Relaxed structures: Cs2NaVClF5

In Cs2NaVClF5, the spins of the V atoms were started parallel, alternating in sign from one plane of V to the next, or absent. Indices refer to the conventional cell of the ordered crystal (I4mm). The atoms, the lattice and the sizes of the moments relaxed in each state.

Cs2NaVClF5 (I4mm), spins ferromagnetic, relaxed in PBEsol (GPAW):
{"group": "I4mm", "cell": {"a": 6.367, "c": 9.256}, "sites": [["Cl", "2a", 0, 0, 0.7458], ["Cs", "4b", 0, 0.5, 0.2536], ["F", "2a", 0, 0, 0.2701], ["F", "8c", 0.2154, 0.2154, 0.4902], ["Na", "2a", 0, 0, 0.029], ["V", "2a", 0, 0, 0.4874]]}

Cs2NaVClF5 (I4mm), spins alternating (001) planes, relaxed in PBEsol (GPAW):
{"group": "I4mm", "cell": {"a": 6.37, "c": 9.255}, "sites": [["Cl", "2a", 0, 0, 0.7458], ["Cs", "4b", 0, 0.5, 0.2537], ["F", "2a", 0, 0, 0.27], ["F", "8c", 0.2153, 0.2153, 0.4901], ["Na", "2a", 0, 0, 0.029], ["V", "2a", 0, 0, 0.4874]]}

Cs2NaVClF5 (started in I4mm), spins alternating (110) planes, relaxed in PBEsol (GPAW):
{"group": "Fmm2", "cell": {"a": 8.999, "b": 9.009, "c": 9.256}, "sites": [["Cl", "4a", 0, 0, 0.7458], ["Cs", "8b", 0.25, 0.25, 0.2536], ["F", "4a", 0, 0, 0.2701], ["F", "8c", 0, 0.2153, 0.4902], ["F", "8d", 0.2155, 0, 0.4902], ["Na", "4a", 0, 0, 0.0289], ["V", "4a", 0, 0, 0.4874]]}

Cs2NaVClF5 (started in I4mm), spins alternating (101) planes, relaxed in PBEsol (GPAW):
{"group": "Cm", "cell": {"a": 11.23, "b": 6.367, "c": 11.241, "beta": 110.93}, "sites": [["Cl", "2a", 0.373, 0, 0.6272], ["Cl", "2a", 0.373, 0.5, 0.1272], ["Cs", "2a", 0.1269, 0, 0.3732], ["Cs", "2a", 0.1269, 0.5, 0.8733], ["Cs", "2a", 0.3767, 0, 0.1231], ["Cs", "2a", 0.3767, 0.5, 0.6232], ["F", "2a", 0.1349, 0.5, 0.3648], ["F", "2a", 0.135, 0, 0.8649], ["F", "4b", 0.1374, 0.2846, 0.1473], ["F", "4b", 0.1375, 0.2154, 0.6474], ["F", "4b", 0.3527, 0.2846, 0.3626], ["F", "4b", 0.3528, 0.2154, 0.8626], ["Na", "2a", 0.0143, 0.5, 0.4853], ["Na", "2a", 0.0143, 0, 0.9853], ["V", "2a", 0.2437, 0.5, 0.2563], ["V", "2a", 0.2438, 0, 0.7563]]}

Cs2NaVClF5 (I4mm), no spin, relaxed in PBEsol (GPAW):
{"group": "I4mm", "cell": {"a": 6.356, "c": 9.188}, "sites": [["Cl", "2a", 0, 0, 0.7438], ["Cs", "4b", 0, 0.5, 0.2534], ["F", "2a", 0, 0, 0.2722], ["F", "8c", 0.2165, 0.2165, 0.4903], ["Na", "2a", 0, 0, 0.0284], ["V", "2a", 0, 0, 0.4875]]}
